Relaxed structures: BaCu2O2

Shear strain was applied to BaCu2O2 between [001] and [100]. The strain is the decrease of the right angle between them, in hundredths of a radian. Only the atoms relaxed in the strained cells.

BaCu2O2 (I41/amd), +2.25% shear strain between [001] and [100], relaxed in r2SCAN:
{"group": "C2/m", "cell": {"a": 11.442, "b": 5.729, "c": 5.73, "beta": 118.75}, "sites": [["Ba", "4i", 0.125, 0.5, 0.8725], ["Cu", "2a", 0, 0, 0], ["Cu", "2c", 0, 0, 0.5], ["Cu", "4f", 0.25, 0.25, 0.5], ["O", "4i", 0.1128, 0, 0.8589], ["O", "4i", 0.1372, 0.5, 0.3853]]}

BaCu2O2 (I41/amd), +2.25% shear strain between [001] and [100], relaxed in PBEsol:
{"group": "C2/m", "cell": {"a": 11.345, "b": 5.674, "c": 5.674, "beta": 118.71}, "sites": [["Ba", "4i", 0.125, 0.5, 0.8724], ["Cu", "2a", 0, 0, 0], ["Cu", "2c", 0, 0, 0.5], ["Cu", "4f", 0.25, 0.25, 0.5], ["O", "4i", 0.1145, 0, 0.8604], ["O", "4i", 0.1356, 0.5, 0.3834]]}

BaCu2O2 (I41/amd), +2.25% shear strain between [001] and [100], relaxed in r2SCAN+D3(BJ):
{"group": "C2/m", "cell": {"a": 11.41, "b": 5.684, "c": 5.685, "beta": 118.58}, "sites": [["Ba", "4i", 0.125, 0.5, 0.8726], ["Cu", "2a", 0, 0, 0], ["Cu", "2c", 0, 0, 0.5], ["Cu", "4f", 0.25, 0.25, 0.5], ["O", "4i", 0.1138, 0, 0.8598], ["O", "4i", 0.1362, 0.5, 0.3839]]}

BaCu2O2 (I41/amd), +4.5% shear strain between [001] and [100], relaxed in r2SCAN:
{"group": "C2/m", "cell": {"a": 11.331, "b": 5.729, "c": 5.731, "beta": 117.77}, "sites": [["Ba", "4i", 0.1251, 0.5, 0.8701], ["Cu", "2a", 0, 0, 0], ["Cu", "2c", 0, 0, 0.5], ["Cu", "4f", 0.25, 0.25, 0.5], ["O", "4i", 0.1129, 0, 0.8551], ["O", "4i", 0.1373, 0.5, 0.3836]]}

BaCu2O2 (I41/amd), +4.5% shear strain between [001] and [100], relaxed in PBEsol:
{"group": "C2/m", "cell": {"a": 11.235, "b": 5.674, "c": 5.675, "beta": 117.73}, "sites": [["Ba", "4i", 0.1251, 0.5, 0.8699], ["Cu", "2a", 0, 0, 0], ["Cu", "2c", 0, 0, 0.5], ["Cu", "4f", 0.25, 0.25, 0.5], ["O", "4i", 0.1145, 0, 0.8565], ["O", "4i", 0.1356, 0.5, 0.3812]]}

BaCu2O2 (I41/amd), +4.5% shear strain between [001] and [100], relaxed in r2SCAN+D3(BJ):
{"group": "C2/m", "cell": {"a": 11.299, "b": 5.684, "c": 5.686, "beta": 117.6}, "sites": [["Ba", "4i", 0.1251, 0.5, 0.8703], ["Cu", "2a", 0, 0, 0], ["Cu", "2c", 0, 0, 0.5], ["Cu", "4f", 0.25, 0.25, 0.5], ["O", "4i", 0.1139, 0, 0.8559], ["O", "4i", 0.1363, 0.5, 0.3817]]}

BaCu2O2 (I41/amd), +6.75% shear strain between [001] and [100], relaxed in r2SCAN:
{"group": "C2/m", "cell": {"a": 11.22, "b": 5.729, "c": 5.733, "beta": 116.78}, "sites": [["Ba", "4i", 0.1251, 0.5, 0.8679], ["Cu", "2a", 0, 0, 0], ["Cu", "2c", 0, 0, 0.5], ["Cu", "4f", 0.25, 0.25, 0.5], ["O", "4i", 0.113, 0, 0.8513], ["O", "4i", 0.1373, 0.5, 0.3822]]}

BaCu2O2 (I41/amd), +6.75% shear strain between [001] and [100], relaxed in PBEsol:
{"group": "C2/m", "cell": {"a": 11.125, "b": 5.674, "c": 5.677, "beta": 116.74}, "sites": [["Ba", "4i", 0.1252, 0.5, 0.8676], ["Cu", "2a", 0, 0, 0], ["Cu", "2c", 0, 0, 0.5], ["Cu", "4f", 0.25, 0.25, 0.5], ["O", "4i", 0.1147, 0, 0.8526], ["O", "4i", 0.1357, 0.5, 0.3794]]}

BaCu2O2 (I41/amd), +6.75% shear strain between [001] and [100], relaxed in r2SCAN+D3(BJ):
{"group": "C2/m", "cell": {"a": 11.189, "b": 5.684, "c": 5.688, "beta": 116.61}, "sites": [["Ba", "4i", 0.1252, 0.5, 0.8681], ["Cu", "2a", 0, 0, 0], ["Cu", "2c", 0, 0, 0.5], ["Cu", "4f", 0.25, 0.25, 0.5], ["O", "4i", 0.114, 0, 0.8521], ["O", "4i", 0.1364, 0.5, 0.38]]}
